ZrTiTa2Mo6 (Amm2)

This crystal was derived from TiTaMo3 (Fmm2; itself made from Mo by substitution) by replacing 50% of the Ti by Zr in an ordered pattern.

Structure relaxed by r2SCAN in our DFT code. Also run on that structure: the hybrid HSE06 (our DFT code). Relaxed separately: PBEsol (our DFT code).

Computing times, on virtual CPUs of a shared AMD EPYC server
Method | k-points | One run
r2SCAN (our DFT code) | 10×7×7 | 2.3 min on 2 CPUs
r2SCAN (VASP) | 10×7×7 | not given
PBEsol (our DFT code) | 10×7×7 | 2.5 min on 1 CPU
SCAN+rVV10 (VASP) | 10×7×7 | not given
SCAN (VASP) | 10×7×7 | not given
HISS (our DFT code) | 10×7×7 | 4.5 min on 16 CPUs
HSE06 (our DFT code) | 10×7×7 | 2.4 min on 16 CPUs
One run is the wall time to compute the 10-atom cell from scratch, at fixed geometry with those k-points, plus any analysis of its bands, orbitals and charges, which differs between methods.

HSE06 tends to make a metal's bands too wide and its moments too large, so a GGA is often nearer to measurement. The density of states is a broadened average over interpolated bands, and can be 20% or more from the value at the Fermi level itself.

The crystal is orthorhombic (Amm2). Its primitive cell in JSON:
{"lattice_angstrom": [[-3.2008, 0.0, 0.0], [0.0, 4.6367, 0.0], [0.0, -2.3183, -11.2179]], "species": ["Zr", "Ti", "Mo", "Mo", "Mo", "Mo", "Mo", "Mo", "Ta", "Ta"], "fractional": [[0.5, 0.0999, 0.1997], [0.0, 0.5994, 0.1988], [0.0, 0.9957, 0.9914], [0.5, 0.4965, 0.9929], [0.0, 0.2022, 0.4044], [0.5, 0.7013, 0.4027], [0.0, 0.4018, 0.8035], [0.5, 0.9015, 0.803], [0.5, 0.3009, 0.6017], [0.0, 0.8009, 0.6018]]}

Property | r2SCAN | HSE06 | PBEsol
Formation energy (eV/atom) | −0.024 | n/a | −0.037
Volume per atom (Å³) | 16.65 | n/a | 16.26
Bulk modulus (GPa) | n/a | n/a | 216
Density of states within 0.4 eV of E_F (states/eV per atom) | 0.83 | 0.70 | 0.84
Shear modulus (GPa) | n/a | n/a | 76

It has no band gap in r2SCAN. It has none in HISS or HSE06 either.

At 0 K, PBEsol finds no imaginary vibration at the zone centre. Its r2SCAN energy of mixing from TiTaMo3 and ZrTaMo3 in the Fmm2 structure is +4 meV/atom.